Mg5PdCu4 (P4/mmm)

The starting structure is a calculated one from the Alexandria database (agm003642917).

How was it computed?
r2SCAN: meta-GGA DFT (our DFT code), gave the structure
PBEsol: plane-wave DFT (our DFT code), relaxed for itself
PET-OMat-S: machine-learned potential, relaxed for itself

Computing times, on virtual CPUs of a shared AMD EPYC server
Method | k-points | One run
r2SCAN (our DFT code) | 11×11×2 | 54 s on 1 CPU
r2SCAN (VASP) | 11×11×2 | not given
PBEsol (our DFT code) | 11×11×2 | 31 s on 1 CPU
r2SCAN+SOC (our DFT code) | 11×11×2 | 60 s on 2 CPUs
HSE06 (our DFT code) | 10×10×2 | 40 s on 6 CPUs
PET-OMat-S | n/a | under 1 s on 1 CPU
One run is the wall time to compute the 10-atom cell from scratch, at fixed geometry with those k-points, plus any analysis of its bands, orbitals and charges, which differs between methods.

The density of states is a broadened average over interpolated bands, and can be 20% or more from the value at the Fermi level itself.

What does the calculation predict?
Formation energy (eV/atom): r2SCAN gives −0.192, PBEsol gives −0.185, PET-OMat-S gives −0.220
Volume per atom (Å³): r2SCAN gives 15.32, PBEsol gives 15.17, PET-OMat-S gives 15.67
Bulk modulus (GPa): PBEsol gives 81, PET-OMat-S gives 71
Density of states at E_F (states/eV per atom): r2SCAN gives 0.33, PBEsol gives 0.34
Highest phonon at Γ (cm⁻¹): PBEsol gives 296, PET-OMat-S gives 278

It has no band gap in r2SCAN. It has none in HSE06 either. The force field EAM has no result, as it relaxes the parent to another structure.

What is known of its stability?
At 0 K, PET-OMat-S finds no imaginary vibration in a supercell of 40 atoms.

Where are the atoms?
The crystal is tetragonal (P4/mmm). Its primitive cell in POSCAR format:
Mg5PdCu4
1.0
3.1278 0 0
0 3.1278 0
0 0 15.6595
Mg Cu Pd
5 4 1
Direct
0 0 0
0 0 0.199
0 0 0.801
0 0 0.3989
0 0 0.6011
0.5 0.5 0.0997
0.5 0.5 0.9003
0.5 0.5 0.298
0.5 0.5 0.702
0.5 0.5 0.5